Hexagonal MgV4AlC2 from first principles

The starting structure is a calculated one from the Open Quantum Materials Database.

How was it computed?
The DFT code relaxed the cell in r2SCAN, with the DFT code's soft PAW datasets, plane waves to 500 eV, Gaussian smearing of 0.1 eV. A copy was also relaxed with the hybrid HSE06 and PBEsol.

Computing times, on virtual CPUs of a shared AMD EPYC server
Method | k-points | One run
r2SCAN | 16×16×3 | 57 s on 1 CPU
PBEsol | 16×16×3 | 29 s on 1 CPU
r2SCAN+SOC | 16×16×3 | 2.3 min on 1 CPU
HSE06 | 13×13×3 | 53 s on 6 CPUs
One run is the wall time to compute the 8-atom cell from scratch, at fixed geometry with those k-points, plus any analysis of its bands, orbitals and charges, which differs between methods.

The formation energy's elemental references include diamond-cubic C. The resistivity is only the part that phonons cause in a perfect, ordered crystal, by the Boltzmann equation with harmonic phonons and no thermal expansion. In tests, half of 74 compounds measured 1.1 to 2 times r2SCAN's value, or 1.2 to 2.1 times PBEsol's, in part from their defects. A quarter measured more, carbides often several times as much, and a few about a third less than was computed. The mean over directions is the inverse of the mean conductivity, and is near a polycrystal's value. HSE06 tends to make a metal's bands too wide and its moments too large, so a GGA is often nearer to measurement.

Where are the atoms?
The crystal is hexagonal (P-6m2). Its primitive cell in extended XYZ format, in Å:
8
Lattice="2.9181 0 0 -1.4591 2.5272 0 0 0 13.5686" pbc="T T T"
C 1.459 0.842 3.506
C 1.459 0.842 10.062
Mg 0 0 0
Al 0 1.685 6.784
V 0 0 4.63
V 0 0 8.938
V 0 1.685 2.44
V 0 1.685 11.128

What does the calculation predict?
Formation energy (eV/atom): r2SCAN gives −0.469, HSE06 gives −0.488, PBEsol gives −0.437
Volume per atom (Å³): r2SCAN gives 12.51, HSE06 gives 12.27, PBEsol gives 12.34
Resistivity from phonons at 300 K (mean over directions), in μΩ cm: r2SCAN gives 42.9, PBEsol gives 34.0
Bulk modulus (GPa): PBEsol gives 148

It has no band gap in r2SCAN, and the states at the Fermi level are mainly V d. It has none in HSE06 either.

What is known of its stability?
At 0 K, r2SCAN finds no imaginary vibration in a supercell of 400 atoms.